Relaxed structures: Sc3InSe3S3

In Sc3InSe3S3, every In atom was replaced by Al, Ga or Y. Each began in the structure of Sc3InSe3S3, and the atoms and the lattice relaxed within its symmetry.

Sc3InSe3S3 (R3), relaxed in HSE06 (VASP):
{"group": "R3", "cell": {"a": 6.635, "c": 18.081}, "sites": [["In", "3a", 0, 0, 0.2969], ["S", "9b", 0.0326, 0.3591, 0.5684], ["Sc", "3a", 0, 0, 0.5002], ["Sc", "3a", 0, 0, 0.8084], ["Sc", "3a", 0, 0, 0.9944], ["Se", "9b", 0.023, 0.6693, 0.0694]]}

Sc3InSe3S3 (R3), relaxed in PBEsol (GPAW):
{"group": "R3", "cell": {"a": 6.571, "c": 17.992}, "sites": [["In", "3a", 0, 0, 0.2979], ["S", "9b", 0.0327, 0.356, 0.5682], ["Sc", "3a", 0, 0, 0.4992], ["Sc", "3a", 0, 0, 0.8094], ["Sc", "3a", 0, 0, 0.993], ["Se", "9b", 0.0203, 0.6712, 0.0698]]}

Sc3InSe3S3 (R3), relaxed in r2SCAN (VASP):
{"group": "R3", "cell": {"a": 6.64, "c": 18.156}, "sites": [["In", "3a", 0, 0, 0.2975], ["S", "9b", 0.0318, 0.3574, 0.5683], ["Sc", "3a", 0, 0, 0.4998], ["Sc", "3a", 0, 0, 0.8088], ["Sc", "3a", 0, 0, 0.9941], ["Se", "9b", 0.0213, 0.6696, 0.0694]]}

Sc3AlSe3S3 (R3), relaxed in PBEsol (GPAW):
{"group": "R3", "cell": {"a": 6.449, "c": 17.656}, "sites": [["Al", "3a", 0, 0, 0.698], ["S", "9b", 0.026, 0.341, 0.7642], ["Sc", "3a", 0, 0, 0.0063], ["Sc", "3a", 0, 0, 0.1896], ["Sc", "3a", 0, 0, 0.4965], ["Se", "9b", 0.031, 0.6734, 0.2678]]}

Sc3AlSe3S3 (R3), relaxed in r2SCAN (VASP):
{"group": "R3", "cell": {"a": 6.507, "c": 17.805}, "sites": [["Al", "3a", 0, 0, 0.3011], ["S", "9b", 0.0065, 0.3603, 0.5695], ["Sc", "3a", 0, 0, 0.5038], ["Sc", "3a", 0, 0, 0.8095], ["Sc", "3a", 0, 0, 0.9945], ["Se", "9b", 0.0072, 0.6995, 0.3987]]}

Sc3GaSe3S3 (R3), relaxed in PBEsol (GPAW):
{"group": "R3", "cell": {"a": 6.481, "c": 17.735}, "sites": [["Ga", "3a", 0, 0, 0.3008], ["S", "9b", 0.0111, 0.3185, 0.9021], ["Sc", "3a", 0, 0, 0.5031], ["Sc", "3a", 0, 0, 0.8096], ["Sc", "3a", 0, 0, 0.9935], ["Se", "9b", 0.0026, 0.6944, 0.4]]}

Sc3GaSe3S3 (R3), relaxed in r2SCAN (VASP):
{"group": "R3", "cell": {"a": 6.539, "c": 17.889}, "sites": [["Ga", "3a", 0, 0, 0.7009], ["S", "9b", 0.0266, 0.3464, 0.764], ["Sc", "3a", 0, 0, 0.0053], ["Sc", "3a", 0, 0, 0.1912], ["Sc", "3a", 0, 0, 0.4969], ["Se", "9b", 0.0297, 0.6707, 0.2668]]}

Sc3YSe3S3 (R3), relaxed in PBEsol (GPAW):
{"group": "R3", "cell": {"a": 6.645, "c": 18.007}, "sites": [["S", "9b", 0.0465, 0.3544, 0.5685], ["Sc", "3a", 0, 0, 0.4983], ["Sc", "3a", 0, 0, 0.8099], ["Sc", "3a", 0, 0, 0.9934], ["Se", "9b", 0.019, 0.6716, 0.0702], ["Y", "3a", 0, 0, 0.2955]]}

Sc3YSe3S3 (R3), relaxed in r2SCAN (VASP):
{"group": "R3", "cell": {"a": 6.719, "c": 18.223}, "sites": [["S", "9b", 0.0457, 0.3561, 0.5681], ["Sc", "3a", 0, 0, 0.499], ["Sc", "3a", 0, 0, 0.8092], ["Sc", "3a", 0, 0, 0.9941], ["Se", "9b", 0.0199, 0.6717, 0.0703], ["Y", "3a", 0, 0, 0.2959]]}

Sc3GaSe3S3 (R3), held on the lattice of Sc3InSe3S3, relaxed in HSE06 (VASP):
{"group": "R3", "cell": {"a": 6.635, "c": 18.081}, "sites": [["Ga", "3a", 0, 0, 0.7017], ["S", "9b", 0.0303, 0.3501, 0.7638], ["Sc", "3a", 0, 0, 0.0049], ["Sc", "3a", 0, 0, 0.1918], ["Sc", "3a", 0, 0, 0.4971], ["Se", "9b", 0.0327, 0.6706, 0.2666]]}

Sc3GaSe3S3 (R3), held on the lattice of Sc3InSe3S3, relaxed in PBEsol (GPAW):
{"group": "R3", "cell": {"a": 6.571, "c": 17.992}, "sites": [["Ga", "3a", 0, 0, 0.3009], ["S", "9b", 0.0102, 0.3158, 0.9021], ["Sc", "3a", 0, 0, 0.5031], ["Sc", "3a", 0, 0, 0.8092], ["Sc", "3a", 0, 0, 0.9933], ["Se", "9b", 0.0019, 0.6956, 0.4002]]}

Sc3GaSe3S3 (R3), held on the lattice of Sc3InSe3S3, relaxed in r2SCAN (VASP):
{"group": "R3", "cell": {"a": 6.64, "c": 18.155}, "sites": [["Ga", "3a", 0, 0, 0.2982], ["S", "9b", 0.0127, 0.3175, 0.9029], ["Sc", "3a", 0, 0, 0.5026], ["Sc", "3a", 0, 0, 0.8084], ["Sc", "3a", 0, 0, 0.9948], ["Se", "9b", 0.0034, 0.6972, 0.4003]]}
